Relaxed structures: CdZnSn2O6

In CdZnSn2O6, one Cd atom in 4 was replaced by Al or Cu. All runs used one cell of 40 atoms, in which the atoms and the lattice relaxed.

Al substituting for Cd in CdZnSn2O6 (R3), 1 in 4, relaxed in LDA (VASP):
{"group": "R3", "cell": {"a": 10.704, "c": 14.071}, "sites": [["Al", "3a", 0, 0, 0.3577], ["Cd", "9b", 0.0016, 0.4996, 0.3692], ["O", "9b", 0.0045, 0.8592, 0.2559], ["O", "9b", 0.0127, 0.3352, 0.5754], ["O", "9b", 0.0131, 0.8321, 0.5821], ["O", "9b", 0.0319, 0.6858, 0.0861], ["O", "9b", 0.0341, 0.1853, 0.0854], ["O", "9b", 0.1568, 0.0232, 0.7487], ["O", "9b", 0.1641, 0.6777, 0.5771], ["O", "9b", 0.1666, 0.0107, 0.4172], ["Sn", "3a", 0, 0, 0.1483], ["Sn", "3a", 0, 0, 0.8499], ["Sn", "9b", 0.0054, 0.5038, 0.1489], ["Sn", "9b", 0.1661, 0.8321, 0.1875], ["Zn", "3a", 0, 0, 0.635], ["Zn", "9b", 0.1642, 0.8302, 0.9696]]}

Cu substituting for Cd in CdZnSn2O6 (R3), 1 in 4, spin-polarized, relaxed in LDA (VASP):
{"group": "R3", "cell": {"a": 10.694, "c": 14.11}, "sites": [["Cd", "9b", 0.1658, 0.3338, 0.7026], ["Cu", "3a", 0, 0, 0.3634], ["O", "9b", 0.004, 0.8503, 0.2506], ["O", "9b", 0.0126, 0.3351, 0.5771], ["O", "9b", 0.0131, 0.8329, 0.5805], ["O", "9b", 0.0311, 0.6826, 0.0851], ["O", "9b", 0.0327, 0.1811, 0.0859], ["O", "9b", 0.155, 0.0208, 0.7497], ["O", "9b", 0.1632, 0.483, 0.0846], ["O", "9b", 0.1646, 0.6774, 0.5774], ["Sn", "3a", 0, 0, 0.1549], ["Sn", "3a", 0, 0, 0.8502], ["Sn", "9b", 0.0032, 0.5021, 0.1499], ["Sn", "9b", 0.1675, 0.8324, 0.1849], ["Zn", "3a", 0, 0, 0.6349], ["Zn", "9b", 0.1665, 0.8301, 0.9705]]}
